Relaxed structures: TiSi

Biaxial strain was applied to TiSi in the (001) plane. Positive strain is tensile. The atoms and the rest of the lattice relaxed, so that the only stress is the imposed one.

TiSi (Pnma), +1% biaxial strain in the (001) plane, relaxed in PBEsol:
{"group": "Pnma", "cell": {"a": 6.519, "b": 3.658, "c": 4.939}, "sites": [["Si", "4c", 0.0433, 0.25, 0.6472], ["Ti", "4c", 0.1781, 0.25, 0.1307]]}

TiSi (Pnma), +2% biaxial strain in the (001) plane, relaxed in PBEsol:
{"group": "Pnma", "cell": {"a": 6.584, "b": 3.694, "c": 4.915}, "sites": [["Si", "4c", 0.0424, 0.25, 0.648], ["Ti", "4c", 0.1801, 0.25, 0.1319]]}

TiSi (Pnma), +3% biaxial strain in the (001) plane, relaxed in PBEsol:
{"group": "Pnma", "cell": {"a": 6.648, "b": 3.73, "c": 4.89}, "sites": [["Si", "4c", 0.0415, 0.25, 0.6488], ["Ti", "4c", 0.1822, 0.25, 0.133]]}

TiSi (Pnma), +3% biaxial strain in the (001) plane, other dimensions held, relaxed in PBEsol:
{"group": "Pnma", "cell": {"a": 6.648, "b": 3.73, "c": 4.963}, "sites": [["Si", "4c", 0.0426, 0.25, 0.6477], ["Ti", "4c", 0.1801, 0.25, 0.1318]]}
